Relaxed structures: Na4SnS4

Films of Na4SnS4 with (001) faces were cut to different thicknesses. Each has the bulk's composition, and bare surfaces. Indices refer to the conventional cell of the ordered crystal (P-421c). The in-plane lattice was held at the bulk's, and all atoms relaxed.

Na4SnS4 (P-421c), relaxed in PBEsol (GPAW):
{"group": "P-42_1c", "cell": {"a": 7.795, "c": 6.932}, "sites": [["Na", "8e", 0.0917, 0.6971, 0.47], ["S", "8e", 0.0952, 0.2408, 0.8105], ["Sn", "2a", 0, 0, 0]]}

The (001) surface of Na4SnS4 (P-421c), 3.5 Å film, relaxed in PBEsol (GPAW):
9
Lattice="7.7947 0 0 0 7.7947 0 0 0 15.6277" pbc="T T F"
S 1.079 1.89 6.714
S 6.715 5.904 6.714
Na 6.481 3.098 7.162
Na 1.314 4.696 7.162
Sn 0 0 7.814
Na 3.098 1.314 8.465
Na 4.696 6.481 8.465
S 5.904 1.079 8.914
S 1.89 6.715 8.914

The (001) surface of Na4SnS4 (P-421c), 6.9 Å film, relaxed in PBEsol (GPAW):
18
Lattice="7.7947 0 0 0 7.7947 0 0 0 19.0943" pbc="T T F"
S 0.822 1.93 6.526
S 6.973 5.865 6.526
Na 6.439 3.264 7.647
Na 1.355 4.531 7.647
Sn 0 0 7.658
Na 3.064 1.476 8.129
Na 4.73 6.319 8.129
S 5.896 0.844 8.986
S 1.898 6.951 8.986
S 1.999 3.053 10.108
S 5.796 4.742 10.108
Na 6.962 2.422 10.965
Na 0.833 5.373 10.965
Na 2.542 0.633 11.447
Sn 3.897 3.897 11.437
Na 5.253 7.162 11.447
S 4.719 1.968 12.568
S 3.076 5.827 12.568

The (001) surface of Na4SnS4 (P-421c), 10.4 Å film, relaxed in PBEsol (GPAW):
27
Lattice="7.7947 0 0 0 7.7947 0 0 0 22.5608" pbc="T T F"
S 0.822 1.909 6.544
S 6.973 5.886 6.544
Na 6.439 3.228 7.622
Na 1.355 4.567 7.622
Sn 0 0 7.709
Na 3.075 1.462 8.127
Na 4.719 6.333 8.127
S 5.906 0.836 9.051
S 1.889 6.959 9.051
S 2.013 3.151 9.982
S 5.782 4.644 9.982
Na 7.107 2.361 11.082
Na 0.687 5.434 11.082
Sn 3.897 3.897 11.28
Na 2.361 0.687 11.479
Na 5.434 7.107 11.479
S 4.644 2.013 12.579
S 3.151 5.782 12.579
S 0.836 1.889 13.509
S 6.959 5.906 13.509
Na 6.333 3.075 14.434
Na 1.462 4.719 14.434
Sn 0 0 14.852
Na 3.228 1.355 14.939
Na 4.567 6.439 14.939
S 5.886 0.822 16.017
S 1.909 6.973 16.017

The (001) surface of Na4SnS4 (P-421c), 13.9 Å film, relaxed in PBEsol (GPAW):
36
Lattice="7.7947 0 0 0 7.7947 0 0 0 26.0274" pbc="T T F"
S 0.819 1.913 6.549
S 6.976 5.881 6.549
Na 6.434 3.232 7.627
Na 1.36 4.563 7.627
Sn 0 0 7.709
Na 3.081 1.467 8.123
Na 4.714 6.327 8.123
S 5.895 0.834 9.038
S 1.9 6.961 9.038
S 2.029 3.149 9.993
S 5.766 4.645 9.993
Na 7.067 2.365 11.063
Na 0.727 5.43 11.063
Sn 3.897 3.897 11.316
Na 2.366 0.681 11.47
Na 5.429 7.114 11.47
S 4.644 2.017 12.622
S 3.151 5.777 12.622
S 0.747 1.88 13.406
S 7.048 5.915 13.406
Na 6.263 3.216 14.558
Na 1.531 4.578 14.558
Sn 0 0 14.712
Na 3.17 1.533 14.964
Na 4.625 6.262 14.964
S 5.926 0.748 16.035
S 1.868 7.047 16.035
S 1.997 3.063 16.989
S 5.797 4.732 16.989
Na 6.978 2.43 17.905
Na 0.817 5.365 17.905
Sn 3.897 3.897 18.318
Na 2.537 0.665 18.4
Na 5.258 7.129 18.4
S 4.716 1.984 19.478
S 3.079 5.811 19.478
